Relaxed structures: V3CrAl2C2

In V3CrAl2C2, every Cr atom was replaced by Mn, Fe or Mo. Each began in the structure of V3CrAl2C2, and the atoms and the lattice relaxed within its symmetry.

V3MoAl2C2 (P3m1), relaxed in PBEsol (GPAW):
{"group": "P3m1", "cell": {"a": 2.921, "c": 13.119}, "sites": [["Al", "1a", 0, 0, 0.6625], ["Al", "1b", "1/3", "2/3", 0.1691], ["C", "1c", "2/3", "1/3", 0.4158], ["C", "1c", "2/3", "1/3", 0.924], ["Mo", "1b", "1/3", "2/3", 0.83], ["V", "1a", 0, 0, 0.0069], ["V", "1a", 0, 0, 0.332], ["V", "1b", "1/3", "2/3", 0.4995]]}
